Relaxed structures: HfVRe

In HfVRe, every Hf atom was replaced by Ti, Zr or Ta. Each began in the structure of HfVRe, and the atoms and the lattice relaxed within its symmetry.

HfVRe (Imma), relaxed in PBE (SIESTA):
{"group": "Imma", "cell": {"a": 5.223, "b": 5.245, "c": 7.377}, "sites": [["Hf", "4e", 0, 0.25, 0.8745], ["Re", "4b", 0, 0, 0.5], ["V", "4c", 0.25, 0.25, 0.25]]}

TiVRe (Imma), relaxed in PBE (SIESTA):
{"group": "Imma", "cell": {"a": 5.065, "b": 5.145, "c": 7.193}, "sites": [["Re", "4b", 0, 0, 0.5], ["Ti", "4e", 0, 0.25, 0.8735], ["V", "4c", 0.25, 0.25, 0.25]]}

ZrVRe (Imma), relaxed in PBE (SIESTA):
{"group": "Imma", "cell": {"a": 5.255, "b": 5.266, "c": 7.415}, "sites": [["Re", "4c", 0.25, 0.25, 0.25], ["V", "4a", 0, 0, 0], ["Zr", "4e", 0, 0.25, 0.6242]]}

TaVRe (Imma), relaxed in PBE (SIESTA):
{"group": "Imma", "cell": {"a": 5.091, "b": 5.198, "c": 7.191}, "sites": [["Re", "4b", 0, 0, 0.5], ["Ta", "4e", 0, 0.25, 0.8726], ["V", "4c", 0.25, 0.25, 0.25]]}

TaVRe (Imma), held on the lattice of HfVRe, relaxed in PBEsol (VASP):
{"group": "Imma", "cell": {"a": 5.152, "b": 5.183, "c": 7.284}, "sites": [["Re", "4b", 0, 0, 0.5], ["Ta", "4e", 0, 0.25, 0.872], ["V", "4c", 0.25, 0.25, 0.25]]}

TaVRe (Imma), held on the lattice of HfVRe, relaxed in PBE (SIESTA):
{"group": "Imma", "cell": {"a": 5.223, "b": 5.245, "c": 7.378}, "sites": [["Re", "4b", 0, 0, 0.5], ["Ta", "4e", 0, 0.25, 0.8721], ["V", "4c", 0.25, 0.25, 0.25]]}
